Relaxed structures: Ga2AlBN4

One point defect at a time was put into Ga2AlBN4: B vacancy; Al-on-Ga antisite (site 2 of 2). The perfect cell has 32 atoms. Its lattice was held, and the atoms relaxed.

Ga2AlBN4 (Pm), relaxed in PBEsol (VASP):
{"group": "Pm", "cell": {"a": 4.271, "b": 2.991, "c": 6.025, "beta": 90.09}, "sites": [["Al", "1a", 0.0005, 0, 0.5188], ["B", "1b", 0.5183, 0.5, 0.7479], ["Ga", "1a", 0.0022, 0, 0.9803], ["Ga", "1b", 0.4973, 0.5, 0.2524], ["N", "1a", 0.2203, 0, 0.2552], ["N", "1a", 0.3082, 0, 0.7435], ["N", "1b", 0.7186, 0.5, 0.9666], ["N", "1b", 0.7346, 0.5, 0.5352]]}

A neutral B vacancy in Ga2AlBN4 (Pm), 32-atom cell, spin-polarized, relaxed in PBEsol (VASP):
31
Lattice="-4.2714 5.9816 0.0032 -4.2714 -5.9816 0.0032 4.2666 0 6.0213" pbc="T T T"
N -1.112 1.495 0.029
N -3.315 -2.989 1.514
Ga -2.135 -1.505 1.521
N 0.956 -0.002 1.511
Ga -6.412 1.495 1.466
Ga -2.135 4.496 1.521
N -3.31 -0.017 1.564
Ga -2.159 1.495 1.606
N -3.31 3.008 1.564
N -5.299 1.495 2.989
Al -0.014 -2.972 3.14
Al -4.286 -0.019 3.143
Al 0.007 -0.018 3.082
Al 0.007 3.009 3.082
N -1.156 -1.473 3.22
N -1.156 4.464 3.22
N -1.078 1.495 3.262
N -3.127 -2.501 4.472
B -2.102 -1.347 4.51
N 1.144 -0.49 4.469
N -2.942 0.099 4.488
B -2.046 1.495 4.516
N -2.942 2.892 4.488
B -2.102 4.338 4.51
N -1.217 -1.471 5.828
N -1.136 1.495 5.797
N -1.217 4.462 5.828
Ga -0.019 -2.98 5.891
Ga -4.29 -0.011 5.894
Ga 0.035 -0.016 5.94
Ga 0.035 3.007 5.94

A neutral Al-on-Ga antisite (site 2 of 2) in Ga2AlBN4 (Pm), 32-atom cell, relaxed in PBEsol (VASP):
32
Lattice="-4.2714 5.9816 0.0032 -4.2714 -5.9816 0.0032 4.2666 0 6.0213" pbc="T T T"
Al -2.164 -4.486 1.521
N -3.307 -3.026 1.541
Ga -2.149 -1.504 1.524
N -3.328 -0.005 1.541
N 0.965 0.035 1.538
Ga -2.147 1.495 1.521
N -3.328 2.996 1.541
Ga -2.149 4.495 1.524
Al -0.005 -2.997 3.124
Al -4.276 0.006 3.127
Al 0.004 0.002 3.12
Al 0.004 2.989 3.12
N -1.162 -4.486 3.181
N -1.133 -1.494 3.226
N -1.135 1.495 3.231
N -1.133 4.485 3.226
B -2.063 -4.486 4.496
N -2.96 -2.994 4.483
B -2.059 -1.495 4.508
N -2.96 0.001 4.481
N 1.311 0.003 4.48
B -2.061 1.495 4.516
N -2.96 2.99 4.481
B -2.059 4.486 4.508
N -1.205 -4.486 5.816
N -1.203 -1.496 5.826
N -1.203 4.487 5.826
Ga 0.01 -2.992 5.911
Ga -4.262 0.001 5.915
Ga -0.001 0.007 5.908
N -1.235 1.495 5.861
Ga -0.001 2.984 5.908
